Magnetic moments of TmV4GeSi (Pnnm)

The starting structure is that of NdRe4Si2 (Pnnm), with Nd replaced by Tm, Re replaced by V, and the Si on one of its sites replaced by Ge.

Method
VASP relaxed the atoms and the lattice in PBE, with PBE PAW potentials (Si, V_pv, Ge_d, Tm_3), a 520 eV cutoff, Gaussian smearing of 0.1 eV and 4×2×6 k-points along the computed cell's own vectors. The spins are collinear and spin–orbit coupling is left out, so no moment has an orbital part. An atom's moment is the part within a sphere round it, so the atoms' moments needn't add up to the cell's.

Computing times, on virtual CPUs of a shared server
Method | k-points | Work | Runs | Total CPU time
PBE (VASP) | 4×2×6 | 1 cell of 28 atoms, relaxed | 2 | 14 h
A total includes any relaxation, mostly from another method's geometry, and further runs for band edges, spin states, other properties or references, whose cells and meshes can differ.

The 4f electrons of Tm are frozen in the core, as in Tm³⁺, so no computed moment includes theirs. By Hund's rules the free ion has 7 μB, from spin and orbit together, and a crystal's field can lower that. The PBE formation energy is against the pure elements, each relaxed by the same method, and has no fitted corrections. In a test on known compounds, such values lay typically 0.05 eV per atom from measured enthalpies, and over 0.18 in one case of ten. It doesn't show whether the crystal is stable against other compounds.

Structure
The crystal is orthorhombic (Pnnm). Its 28-atom cell in fractional coordinates:
a, b, c = 6.979, 15.368, 4.261 Å; α, β, γ = 90°, 90°, 90°
Si 0.8306 0.4711 0
Si 0.1694 0.5289 0
Si 0.3306 0.0289 0.5
Si 0.6694 0.9711 0.5
V 0.1464 0.0294 0
V 0.8536 0.9706 0
V 0.6464 0.4706 0.5
V 0.3536 0.5294 0.5
V 0.6947 0.3177 0
V 0.3053 0.6823 0
V 0.1947 0.1823 0.5
V 0.8053 0.8177 0.5
V 0.4357 0.4221 0
V 0.5643 0.5779 0
V 0.9357 0.0779 0.5
V 0.0643 0.9221 0.5
V 0.9871 0.1783 0
V 0.0129 0.8217 0
V 0.4871 0.3217 0.5
V 0.5129 0.6783 0.5
Ge 0.2911 0.2731 0
Ge 0.7089 0.7269 0
Ge 0.7911 0.2269 0.5
Ge 0.2089 0.7731 0.5
Tm 0.55 0.1196 0
Tm 0.45 0.8804 0
Tm 0.05 0.3804 0.5
Tm 0.95 0.6196 0.5

Spin moments in μB, without the 4f electrons of Tm, in the same order of atoms:
PBE: 0.00 0.00 0.00 0.00 0.01 0.01 0.01 0.01 0.05 0.05 0.05 0.05 0.00 0.00 0.00 0.00 −0.02 −0.02 −0.02 −0.02 0.00 0.00 0.00 0.00 0.00 0.00 0.00 0.00

Results
Property | Method and value
Net spin moment of the 28-atom cell, without the 4f electrons of Tm | PBE gives 0.21 μB
Formation energy | PBE gives −0.276 eV/atom
Volume | PBE gives 16.32 Å³ per atom

In PBE the state given has no atom with a moment of 0.1 μB or more, and no gap or one of under 0.1 eV. Its spins started with sizes of 2.5 μB on V. The crystal was relaxed from a start with parallel spins. No antiparallel start was tried, and one might keep its moments. The relaxation kept the symmetry of the atoms and their starting spins. Any distortions of under 0.02 Å were then averaged out.